Relaxed structures: YAlO3

Films of YAlO3 with (11-20) faces were cut to different thicknesses. Each has the bulk's composition, and bare surfaces. Indices refer to the conventional cell of the ordered crystal (R-3c). The in-plane lattice was held at the bulk's, and all atoms relaxed.

The (11-20) surface of YAlO3 (R-3c), 5.3 Å film, relaxed in PBE (VASP):
20
Lattice="5.239 0.0003 0 -0.1338 7.4548 0 0 0 17.8983" pbc="T T F"
O 0.574 1.125 6.704
O 2.462 4.839 6.704
Y 1.451 6.709 7.538
Y 1.518 2.982 7.561
Al 4.37 1.115 7.808
O 4.138 2.982 7.762
Al 3.905 4.849 7.808
O 4.071 6.71 7.758
O 2.601 1.111 8.434
O 0.436 4.853 8.434
O -0.019 1.111 9.465
O 3.055 4.853 9.465
Al 1.751 1.115 10.09
O 1.518 2.982 10.137
Al 1.285 4.849 10.09
O 1.451 6.709 10.14
Y 4.138 2.982 10.338
Y 4.071 6.71 10.36
O 3.194 1.126 11.194
O 5.082 4.839 11.194

The (11-20) surface of YAlO3 (R-3c), 8.0 Å film, relaxed in PBE (VASP):
30
Lattice="5.239 0.0003 0 -0.1338 7.4548 0 0 0 20.551" pbc="T T F"
O 0.633 1.036 6.672
O 2.403 4.928 6.672
O 4.138 2.982 7.286
Y 1.518 2.982 7.405
Y 1.451 6.709 7.614
Al 4.359 1.188 7.704
Al 3.917 4.776 7.704
O 4.071 6.71 7.817
O 2.627 1.305 8.558
O 0.41 4.659 8.558
O 5.203 1.287 9.332
O 3.072 4.678 9.332
O 1.451 6.709 9.94
Y 4.071 6.71 10.177
Al 1.552 1.118 10.275
Al 1.485 4.846 10.275
Y 4.138 2.982 10.374
O 1.518 2.982 10.611
O 3.139 0.95 11.219
O 5.136 5.014 11.219
O 0.477 0.932 11.993
O 2.56 5.032 11.993
O 4.138 2.982 12.734
Al 3.984 1.049 12.847
Al 4.292 4.916 12.847
Y 1.518 2.982 12.937
Y 1.451 6.709 13.146
O 4.071 6.71 13.265
O 2.47 1.201 13.879
O 0.566 4.763 13.879

The (11-20) surface of YAlO3 (R-3c), 10.6 Å film, relaxed in PBE (VASP):
40
Lattice="5.239 0.0003 0 -0.1338 7.4548 0 0 0 23.2037" pbc="T T F"
O 0.656 1.043 6.669
O 2.381 4.921 6.669
O 4.138 2.982 7.272
Y 1.518 2.982 7.428
Y 1.451 6.709 7.606
Al 4.372 1.187 7.693
Al 3.904 4.777 7.693
O 4.071 6.71 7.789
O 2.653 1.315 8.587
O 0.383 4.65 8.587
O -0.016 1.29 9.309
O 3.053 4.674 9.309
O 1.451 6.709 9.907
Y 4.071 6.71 10.175
Al 1.582 1.107 10.265
Y 4.138 2.982 10.333
Al 1.454 4.857 10.265
O 1.518 2.982 10.593
O 3.165 0.904 11.292
O 5.11 5.06 11.292
O 0.546 0.904 11.911
O 2.491 5.06 11.911
O 4.138 2.982 12.611
Al 4.202 1.107 12.938
Y 1.518 2.982 12.871
Al 4.073 4.857 12.938
Y 1.451 6.709 13.028
O 4.071 6.71 13.297
O 2.603 1.29 13.894
O 0.433 4.674 13.894
O 0.034 1.314 14.617
O 3.003 4.65 14.617
O 1.451 6.709 15.415
Al 1.752 1.187 15.511
Al 1.284 4.777 15.511
Y 4.071 6.71 15.598
Y 4.138 2.982 15.775
O 1.518 2.982 15.932
O 3.275 1.043 16.535
O 5 4.921 16.535
